Relaxed structures: SrIrZn2

In SrIrZn2, every Ir atom was replaced by Pd or Pt. Each began in the structure of SrIrZn2, and the atoms and the lattice relaxed within its symmetry.

SrIrZn2 (R3m), relaxed in LDA (VASP):
{"group": "R3m", "cell": {"a": 4.299, "c": 15.691}, "sites": [["Ir", "3a", 0, 0, 0.1922], ["Sr", "3a", 0, 0, 0.0002], ["Zn", "3a", 0, 0, 0.5219], ["Zn", "3a", 0, 0, 0.8113]]}

SrIrZn2 (R3m), relaxed in r2SCAN+SOC (our DFT code):
{"group": "R3m", "cell": {"a": 4.356, "c": 16.132}, "sites": [["Ir", "3a", 0, 0, 0.1903], ["Sr", "3a", 0, 0, 0.0001], ["Zn", "3a", 0, 0, 0.5215], ["Zn", "3a", 0, 0, 0.8136]]}

SrPdZn2 (R3m), relaxed in PBEsol (our DFT code):
{"group": "R3m", "cell": {"a": 4.38, "c": 15.844}, "sites": [["Pd", "3a", 0, 0, 0.1948], ["Sr", "3a", 0, 0, 0.0029], ["Zn", "3a", 0, 0, 0.5158], ["Zn", "3a", 0, 0, 0.812]]}

SrPtZn2 (R3m), relaxed in PBEsol (our DFT code):
{"group": "R3m", "cell": {"a": 4.379, "c": 15.86}, "sites": [["Pt", "3a", 0, 0, 0.8069], ["Sr", "3a", 0, 0, 0.9992], ["Zn", "3a", 0, 0, 0.1888], ["Zn", "3a", 0, 0, 0.4796]]}

SrPtZn2 (R3m), relaxed in LDA (VASP):
{"group": "R3m", "cell": {"a": 4.34, "c": 15.641}, "sites": [["Pt", "3a", 0, 0, 0.1938], ["Sr", "3a", 0, 0, 0.0007], ["Zn", "3a", 0, 0, 0.5204], ["Zn", "3a", 0, 0, 0.8106]]}

SrPtZn2 (R3m), relaxed in r2SCAN+SOC (our DFT code):
{"group": "R3m", "cell": {"a": 4.395, "c": 16.109}, "sites": [["Pt", "3a", 0, 0, 0.8076], ["Sr", "3a", 0, 0, 0.9995], ["Zn", "3a", 0, 0, 0.1877], ["Zn", "3a", 0, 0, 0.4796]]}
